Relaxed structures: SrCuSi3

In SrCuSi3, one Si atom in 27 (5-fold site) was replaced by Ge, As or In. All runs used one cell of 45 atoms, in which the atoms and the lattice relaxed.

SrCuSi3 (I4mm), relaxed in PBEsol (our DFT code):
{"group": "I4mm", "cell": {"a": 4.235, "c": 9.749}, "sites": [["Cu", "2a", 0, 0, 0.635], ["Si", "2a", 0, 0, 0.3889], ["Si", "4b", 0, 0.5, 0.2517], ["Sr", "2a", 0, 0, 0.0001]]}

SrCuSi3 (I4mm), relaxed in vdW-DF2 (VASP):
{"group": "I4mm", "cell": {"a": 4.423, "c": 10.141}, "sites": [["Cu", "2a", 0, 0, 0.6343], ["Si", "2a", 0, 0, 0.3852], ["Si", "4b", 0, 0.5, 0.2528], ["Sr", "2a", 0, 0, 0.0025]]}

SrCuSi3 (I4mm), relaxed in r2SCAN+D3(BJ)-ATM (our DFT code):
{"group": "I4mm", "cell": {"a": 4.242, "c": 9.809}, "sites": [["Cu", "2a", 0, 0, 0.635], ["Si", "2a", 0, 0, 0.3876], ["Si", "4b", 0, 0.5, 0.252], ["Sr", "2a", 0, 0, 0.0009]]}

SrCuSi3 (I4mm), relaxed in HSE06 (our DFT code):
{"group": "I4mm", "cell": {"a": 4.256, "c": 9.952}, "sites": [["Cu", "2a", 0, 0, 0.6331], ["Si", "2a", 0, 0, 0.3862], ["Si", "4b", 0, 0.5, 0.2532], ["Sr", "2a", 0, 0, 0.0019]]}

Ge substituting for Si (5-fold site) in SrCuSi3 (I4mm), 1 in 27, relaxed in r2SCAN (our DFT code):
{"group": "I4mm", "cell": {"a": 12.81, "c": 9.87}, "sites": [["Cu", "2a", 0, 0, 0.6432], ["Cu", "8c", 0.1671, 0.1671, 0.1352], ["Cu", "8d", 0, 0.3333, 0.6354], ["Ge", "2a", 0, 0, 0.3892], ["Si", "4b", 0, 0.5, 0.2513], ["Si", "8c", 0.1667, 0.1667, 0.8876], ["Si", "8d", 0, 0.1674, 0.7533], ["Si", "8d", 0, 0.1715, 0.2498], ["Si", "8d", 0, 0.3339, 0.3872], ["Si", "16e", 0.1666, 0.3329, 0.7517], ["Sr", "2a", 0, 0, 0.0036], ["Sr", "8c", 0.1667, 0.1667, 0.5008], ["Sr", "8d", 0, 0.3339, 0.9998]]}

Ge substituting for Si (5-fold site) in SrCuSi3 (I4mm), 1 in 27, relaxed in PBEsol (our DFT code):
{"group": "I4mm", "cell": {"a": 12.725, "c": 9.762}, "sites": [["Cu", "2a", 0, 0, 0.6424], ["Cu", "8c", 0.1671, 0.1671, 0.1349], ["Cu", "8d", 0, 0.3334, 0.635], ["Ge", "2a", 0, 0, 0.3908], ["Si", "4b", 0, 0.5, 0.2511], ["Si", "8c", 0.1667, 0.1667, 0.8892], ["Si", "8d", 0, 0.1674, 0.7529], ["Si", "8d", 0, 0.1711, 0.2495], ["Si", "8d", 0, 0.3339, 0.389], ["Si", "16e", 0.1666, 0.333, 0.7515], ["Sr", "2a", 0, 0, 0.0023], ["Sr", "8c", 0.1668, 0.1668, 0.5001], ["Sr", "8d", 0, 0.3339, 0.999]]}

Ge substituting for Si (5-fold site) in SrCuSi3 (I4mm), 1 in 27, relaxed in vdW-DF2 (VASP):
{"group": "I4mm", "cell": {"a": 13.305, "c": 10.156}, "sites": [["Cu", "2a", 0, 0, 0.3534], ["Cu", "8c", 0.1676, 0.1676, 0.8658], ["Cu", "8d", 0, 0.3329, 0.3662], ["Ge", "2a", 0, 0, 0.6119], ["Si", "4b", 0, 0.5, 0.2489], ["Si", "8c", 0.1662, 0.1662, 0.1139], ["Si", "8d", 0, 0.1673, 0.2454], ["Si", "8d", 0, 0.1746, 0.7501], ["Si", "8d", 0, 0.3348, 0.6154], ["Si", "16e", 0.1663, 0.3316, 0.2475], ["Sr", "2a", 0, 0, 0.9918], ["Sr", "8c", 0.1668, 0.1668, 0.4985], ["Sr", "8d", 0, 0.3343, 0.999]]}

Ge substituting for Si (5-fold site) in SrCuSi3 (I4mm), 1 in 27, relaxed in r2SCAN+D3(BJ)-ATM (our DFT code):
{"group": "I4mm", "cell": {"a": 12.744, "c": 9.822}, "sites": [["Cu", "2a", 0, 0, 0.3574], ["Cu", "8c", 0.1671, 0.1671, 0.8652], ["Cu", "8d", 0, 0.3333, 0.365], ["Ge", "2a", 0, 0, 0.6104], ["Si", "4b", 0, 0.5, 0.2487], ["Si", "8c", 0.1667, 0.1667, 0.112], ["Si", "8d", 0, 0.1674, 0.2467], ["Si", "8d", 0, 0.1714, 0.7502], ["Si", "8d", 0, 0.3339, 0.6124], ["Si", "16e", 0.1666, 0.3329, 0.2482], ["Sr", "2a", 0, 0, 0.9966], ["Sr", "8c", 0.1667, 0.1667, 0.4992], ["Sr", "8d", 0, 0.3339, 0.0002]]}

Ge substituting for Si (5-fold site) in SrCuSi3 (I4mm), 1 in 27, relaxed in HSE06 (our DFT code):
{"group": "I4mm", "cell": {"a": 12.786, "c": 9.966}, "sites": [["Cu", "2a", 0, 0, 0.3597], ["Cu", "8c", 0.1672, 0.1672, 0.867], ["Cu", "8d", 0, 0.3333, 0.367], ["Ge", "2a", 0, 0, 0.6121], ["Si", "4b", 0, 0.5, 0.2476], ["Si", "8c", 0.1666, 0.1666, 0.1134], ["Si", "8d", 0, 0.1674, 0.2457], ["Si", "8d", 0, 0.1715, 0.749], ["Si", "8d", 0, 0.334, 0.6138], ["Si", "16e", 0.1665, 0.3329, 0.247], ["Sr", "2a", 0, 0, 0.9954], ["Sr", "8c", 0.1669, 0.1669, 0.4982], ["Sr", "8d", 0, 0.3338, 0.9992]]}

As substituting for Si (5-fold site) in SrCuSi3 (I4mm), 1 in 27, relaxed in r2SCAN (our DFT code):
{"group": "I4mm", "cell": {"a": 12.852, "c": 9.828}, "sites": [["As", "2a", 0, 0, 0.3839], ["Cu", "2a", 0, 0, 0.6445], ["Cu", "8c", 0.1667, 0.1667, 0.1373], ["Cu", "8d", 0, 0.3334, 0.6358], ["Si", "4b", 0, 0.5, 0.2507], ["Si", "8c", 0.1659, 0.1659, 0.8878], ["Si", "8d", 0, 0.1676, 0.7534], ["Si", "8d", 0, 0.1764, 0.2499], ["Si", "8d", 0, 0.3348, 0.3871], ["Si", "16e", 0.1663, 0.3324, 0.7515], ["Sr", "2a", 0, 0, 0.0076], ["Sr", "8c", 0.167, 0.167, 0.5], ["Sr", "8d", 0, 0.3347, 0.9983]]}

As substituting for Si (5-fold site) in SrCuSi3 (I4mm), 1 in 27, relaxed in PBEsol (our DFT code):
{"group": "I4mm", "cell": {"a": 12.764, "c": 9.719}, "sites": [["As", "2a", 0, 0, 0.6142], ["Cu", "2a", 0, 0, 0.3579], ["Cu", "8c", 0.1666, 0.1666, 0.8632], ["Cu", "8d", 0, 0.3333, 0.3644], ["Si", "4b", 0, 0.5, 0.2493], ["Si", "8c", 0.1661, 0.1661, 0.1106], ["Si", "8d", 0, 0.1674, 0.2472], ["Si", "8d", 0, 0.1754, 0.7502], ["Si", "8d", 0, 0.3347, 0.6109], ["Si", "16e", 0.1663, 0.3327, 0.2486], ["Sr", "2a", 0, 0, 0.9945], ["Sr", "8c", 0.1672, 0.1672, 0.5005], ["Sr", "8d", 0, 0.3346, 0.0024]]}

As substituting for Si (5-fold site) in SrCuSi3 (I4mm), 1 in 27, relaxed in vdW-DF2 (VASP):
{"group": "I4mm", "cell": {"a": 13.363, "c": 10.106}, "sites": [["As", "2a", 0, 0, 0.3803], ["Cu", "2a", 0, 0, 0.6494], ["Cu", "8c", 0.1675, 0.1675, 0.136], ["Cu", "8d", 0, 0.3329, 0.6338], ["Si", "4b", 0, 0.5, 0.2508], ["Si", "8c", 0.1655, 0.1655, 0.8861], ["Si", "8d", 0, 0.1676, 0.755], ["Si", "8d", 0, 0.1798, 0.2502], ["Si", "8d", 0, 0.3361, 0.3836], ["Si", "16e", 0.1658, 0.3309, 0.7526], ["Sr", "2a", 0, 0, 0.0135], ["Sr", "8c", 0.167, 0.167, 0.5009], ["Sr", "8d", 0, 0.3353, 0.9999]]}

As substituting for Si (5-fold site) in SrCuSi3 (I4mm), 1 in 27, relaxed in r2SCAN+D3(BJ)-ATM (our DFT code):
{"group": "I4mm", "cell": {"a": 12.786, "c": 9.779}, "sites": [["As", "2a", 0, 0, 0.3846], ["Cu", "2a", 0, 0, 0.6435], ["Cu", "8c", 0.1666, 0.1666, 0.1369], ["Cu", "8d", 0, 0.3334, 0.6355], ["Si", "4b", 0, 0.5, 0.2508], ["Si", "8c", 0.166, 0.166, 0.8882], ["Si", "8d", 0, 0.1676, 0.7533], ["Si", "8d", 0, 0.1761, 0.25], ["Si", "8d", 0, 0.3347, 0.3876], ["Si", "16e", 0.1663, 0.3325, 0.7516], ["Sr", "2a", 0, 0, 0.0071], ["Sr", "8c", 0.167, 0.167, 0.5001], ["Sr", "8d", 0, 0.3347, 0.9984]]}

As substituting for Si (5-fold site) in SrCuSi3 (I4mm), 1 in 27, relaxed in HSE06 (our DFT code):
{"group": "I4mm", "cell": {"a": 12.836, "c": 9.906}, "sites": [["As", "2a", 0, 0, 0.6185], ["Cu", "2a", 0, 0, 0.3593], ["Cu", "8c", 0.1668, 0.1668, 0.8645], ["Cu", "8d", 0, 0.3334, 0.3664], ["Si", "4b", 0, 0.5, 0.248], ["Si", "8c", 0.1656, 0.1656, 0.1129], ["Si", "8d", 0, 0.1676, 0.2461], ["Si", "8d", 0, 0.1758, 0.7483], ["Si", "8d", 0, 0.3351, 0.6136], ["Si", "16e", 0.1661, 0.3321, 0.2473], ["Sr", "2a", 0, 0, 0.9919], ["Sr", "8c", 0.1674, 0.1674, 0.4994], ["Sr", "8d", 0, 0.3345, 0.0005]]}

In substituting for Si (5-fold site) in SrCuSi3 (I4mm), 1 in 27, relaxed in r2SCAN (our DFT code):
{"group": "I4mm", "cell": {"a": 12.846, "c": 9.936}, "sites": [["Cu", "2a", 0, 0, 0.3472], ["Cu", "8c", 0.169, 0.169, 0.8665], ["Cu", "8d", 0, 0.3334, 0.3636], ["In", "2a", 0, 0, 0.6102], ["Si", "4b", 0, 0.5, 0.2499], ["Si", "8c", 0.1667, 0.1667, 0.1123], ["Si", "8d", 0, 0.1666, 0.2444], ["Si", "8d", 0, 0.1835, 0.755], ["Si", "8d", 0, 0.3361, 0.6109], ["Si", "16e", 0.1666, 0.333, 0.2482], ["Sr", "2a", 0, 0, 0.9898], ["Sr", "8c", 0.1677, 0.1677, 0.4986], ["Sr", "8d", 0, 0.3344, 0.0034]]}

In substituting for Si (5-fold site) in SrCuSi3 (I4mm), 1 in 27, relaxed in PBEsol (our DFT code):
{"group": "I4mm", "cell": {"a": 12.764, "c": 9.821}, "sites": [["Cu", "2a", 0, 0, 0.3464], ["Cu", "8c", 0.1687, 0.1687, 0.8666], ["Cu", "8d", 0, 0.3336, 0.3639], ["In", "2a", 0, 0, 0.6089], ["Si", "4b", 0, 0.5, 0.2499], ["Si", "8c", 0.1668, 0.1668, 0.1111], ["Si", "8d", 0, 0.1674, 0.2449], ["Si", "8d", 0, 0.1818, 0.7556], ["Si", "8d", 0, 0.3356, 0.6092], ["Si", "16e", 0.1666, 0.3333, 0.2484], ["Sr", "2a", 0, 0, 0.9923], ["Sr", "8c", 0.168, 0.168, 0.4991], ["Sr", "8d", 0, 0.3345, 0.0039]]}

In substituting for Si (5-fold site) in SrCuSi3 (I4mm), 1 in 27, relaxed in vdW-DF2 (VASP):
{"group": "I4mm", "cell": {"a": 13.365, "c": 10.192}, "sites": [["Cu", "2a", 0, 0, 0.3423], ["Cu", "8c", 0.1691, 0.1691, 0.866], ["Cu", "8d", 0, 0.3329, 0.3652], ["In", "2a", 0, 0, 0.6085], ["Si", "4b", 0, 0.5, 0.2509], ["Si", "8c", 0.1651, 0.1651, 0.1131], ["Si", "8d", 0, 0.1671, 0.2437], ["Si", "8d", 0, 0.1855, 0.7541], ["Si", "8d", 0, 0.3369, 0.6148], ["Si", "16e", 0.1662, 0.3307, 0.2478], ["Sr", "2a", 0, 0, 0.9856], ["Sr", "8c", 0.1683, 0.1683, 0.4988], ["Sr", "8d", 0, 0.3352, 0.002]]}

In substituting for Si (5-fold site) in SrCuSi3 (I4mm), 1 in 27, relaxed in r2SCAN+D3(BJ)-ATM (our DFT code):
{"group": "I4mm", "cell": {"a": 12.781, "c": 9.887}, "sites": [["Cu", "2a", 0, 0, 0.3474], ["Cu", "8c", 0.1689, 0.1689, 0.8671], ["Cu", "8d", 0, 0.3336, 0.3639], ["In", "2a", 0, 0, 0.6099], ["Si", "4b", 0, 0.5, 0.2497], ["Si", "8c", 0.1669, 0.1669, 0.1121], ["Si", "8d", 0, 0.1668, 0.2443], ["Si", "8d", 0, 0.183, 0.7552], ["Si", "8d", 0, 0.3359, 0.6104], ["Si", "16e", 0.1666, 0.3333, 0.7482], ["Sr", "2a", 0, 0, 0.9902], ["Sr", "8c", 0.1676, 0.1676, 0.4984], ["Sr", "8d", 0, 0.3345, 0.0035]]}

In substituting for Si (5-fold site) in SrCuSi3 (I4mm), 1 in 27, relaxed in HSE06 (our DFT code):
{"group": "I4mm", "cell": {"a": 12.818, "c": 10.041}, "sites": [["Cu", "2a", 0, 0, 0.3503], ["Cu", "8c", 0.1692, 0.1692, 0.8688], ["Cu", "8d", 0, 0.3333, 0.3661], ["In", "2a", 0, 0, 0.6113], ["Si", "4b", 0, 0.5, 0.2488], ["Si", "8c", 0.1666, 0.1666, 0.1125], ["Si", "8d", 0, 0.1665, 0.2434], ["Si", "8d", 0, 0.1839, 0.7542], ["Si", "8d", 0, 0.3366, 0.6114], ["Si", "16e", 0.1664, 0.3328, 0.2471], ["Sr", "2a", 0, 0, 0.9885], ["Sr", "8c", 0.1677, 0.1677, 0.4979], ["Sr", "8d", 0, 0.3342, 0.0024]]}
